Relaxed structures: Zr2WMoS8

One point defect at a time was put into Zr2WMoS8: S vacancy (next to 1 W and 2 Zr); S vacancy (next to 2 Mo and 1 Zr); F interstitial. The perfect cell has 24 atoms. Its lattice was held, and the atoms relaxed.

A neutral S vacancy (next to 1 W and 2 Zr) in Zr2WMoS8 (Pmm2), 24-atom cell, relaxed in r2SCAN+D3(BJ):
23
Lattice="6.66 0 0 -3.33 0 -5.8956 0 12.2348 0" pbc="T T T"
S -1.665 7.321 -5.062
S 1.665 4.519 -5.037
S 1.665 7.751 -5.011
Mo -1.665 0.006 -4.908
Mo 1.665 0.012 -4.908
S -0.006 1.526 -4.004
S 3.336 1.526 -4.004
S -0.001 10.726 -4.007
S 3.331 10.726 -4.007
Zr 0.128 6.127 -3.895
Zr 3.202 6.127 -3.895
Zr 0.002 0.006 -1.884
Zr 3.328 0.006 -1.884
S -0.039 7.716 -1.938
S 3.369 7.716 -1.938
S -0.005 4.594 -1.845
S 3.335 4.594 -1.845
W 1.665 6.185 -1.209
W 4.995 6.159 -0.99
S 1.665 1.599 -0.871
S 4.995 1.597 -0.875
S 1.665 10.644 -0.869
S 4.995 10.655 -0.869

A neutral S vacancy (next to 1 W and 2 Zr) in Zr2WMoS8 (Pmm2), 24-atom cell, relaxed in rVV10:
23
Lattice="6.749 0 0 -3.3745 0 -5.9734 0 12.2443 0" pbc="T T T"
S 1.687 4.5 -5.105
S -1.687 7.321 -5.129
S 1.687 7.772 -5.075
Mo -1.687 0.013 -4.967
Mo 1.687 0.019 -4.966
S -0.006 1.557 -4.052
S 3.381 1.557 -4.052
S -0.001 10.719 -4.055
S 3.376 10.719 -4.055
Zr 0.131 6.125 -3.944
Zr 3.243 6.125 -3.944
S -0.039 7.737 -1.965
S 3.414 7.737 -1.965
Zr 0.003 0.013 -1.915
Zr 3.371 0.013 -1.915
S -0.006 4.567 -1.872
S 3.38 4.567 -1.872
W 1.687 6.177 -1.227
W 5.062 6.158 -1.006
S 1.687 1.622 -0.885
S 5.062 1.619 -0.889
S 1.687 10.642 -0.882
S 5.062 10.655 -0.884

A neutral S vacancy (next to 2 Mo and 1 Zr) in Zr2WMoS8 (Pmm2), 24-atom cell, relaxed in r2SCAN+D3(BJ):
23
Lattice="6.66 0 0 -3.33 0 -5.8956 0 12.2348 0" pbc="T T T"
Mo -1.863 12.185 -5.065
Mo 1.863 12.185 -5.065
S -1.667 4.49 -4.96
S 1.667 4.49 -4.96
S -1.663 7.71 -4.964
S 1.663 7.71 -4.964
S 3.33 10.604 -4.06
S 3.33 1.511 -4.039
Zr 0 6.099 -3.984
Zr 3.33 6.105 -3.986
S 0 11.254 -4.039
Zr 3.33 12.171 -1.969
Zr 0 0.041 -1.803
S 0 4.59 -1.843
S 3.33 4.6 -1.833
S 0 7.604 -1.844
S 3.33 7.604 -1.832
S 1.628 10.579 -0.956
S 5.032 10.579 -0.956
S 1.732 1.598 -0.915
S 4.928 1.598 -0.915
W 1.657 6.099 -0.878
W 5.003 6.099 -0.878

A neutral S vacancy (next to 2 Mo and 1 Zr) in Zr2WMoS8 (Pmm2), 24-atom cell, relaxed in rVV10:
23
Lattice="6.749 0 0 -3.3745 0 -5.9734 0 12.2443 0" pbc="T T T"
Mo -1.889 12.2 -5.129
Mo 1.889 12.2 -5.129
S -1.689 4.486 -5.03
S 1.689 4.486 -5.03
S -1.684 7.72 -5.034
S 1.684 7.72 -5.034
S 3.375 1.539 -4.08
S 3.375 10.594 -4.1
S 0 11.27 -4.086
Zr 0 6.101 -4.015
Zr 3.375 6.107 -4.019
Zr 3.375 12.182 -1.994
S 0 4.56 -1.873
S 3.375 4.575 -1.861
S 0 7.638 -1.874
S 3.375 7.634 -1.859
Zr 0 0.041 -1.815
S 1.652 10.569 -0.965
S 5.097 10.569 -0.965
S 1.755 1.62 -0.924
S 4.994 1.62 -0.924
W 1.675 6.101 -0.925
W 5.074 6.101 -0.925

A neutral F interstitial in Zr2WMoS8 (Pmm2), 24-atom cell, relaxed in r2SCAN+D3(BJ) (doubtful: the cell, or its vacuum, may be too small for this result):
25
Lattice="6.66 0 0 -3.33 0 -5.8956 0 12.2348 0" pbc="T T T"
Mo -1.665 11.73 -5.193
S -1.665 4.499 -5.069
S 1.665 4.537 -5.109
S -1.665 7.711 -5.081
S 1.665 7.719 -5.088
Mo 1.665 12.147 -5.071
Zr -0.005 6.116 -4.098
Zr 3.335 6.116 -4.098
S 0.078 10.605 -4.125
S 3.252 10.605 -4.125
S 0.645 1.772 -3.838
S 2.685 1.772 -3.838
F -1.665 0.651 -3.416
Zr -0.029 0.046 -1.956
Zr 3.359 0.046 -1.956
S 0.003 4.606 -1.955
S 3.327 4.606 -1.955
S 0.009 7.618 -1.957
S 3.321 7.618 -1.957
S 1.665 10.448 -1.154
S 4.995 10.589 -1.068
W 1.665 6.107 -1.004
W 4.995 6.124 -1.018
S 4.995 1.614 -0.88
S 1.665 1.415 -0.672

A neutral F interstitial in Zr2WMoS8 (Pmm2), 24-atom cell, relaxed in rVV10 (doubtful: the cell, or its vacuum, may be too small for this result):
25
Lattice="6.749 0 0 -3.3745 0 -5.9734 0 12.2443 0" pbc="T T T"
Mo -1.687 11.644 -5.27
S 1.687 4.554 -5.189
S -1.687 7.725 -5.153
S 1.687 7.739 -5.158
S -1.687 4.496 -5.141
Mo 1.687 12.158 -5.106
S 0.088 10.587 -4.164
S 3.286 10.587 -4.164
Zr -0.008 6.127 -4.13
Zr 3.383 6.127 -4.13
S 0.651 1.815 -3.873
S 2.724 1.815 -3.873
F -1.687 0.645 -3.469
Zr -0.031 0.056 -1.993
Zr 3.405 0.056 -1.993
S 0.001 4.589 -1.985
S 3.373 4.589 -1.985
S 0.011 7.661 -1.987
S 3.364 7.661 -1.987
S 1.687 10.417 -1.204
W 5.062 6.143 -1.066
S 5.062 10.595 -1.08
W 1.687 6.117 -1.047
S 5.062 1.638 -0.885
S 1.687 1.389 -0.647
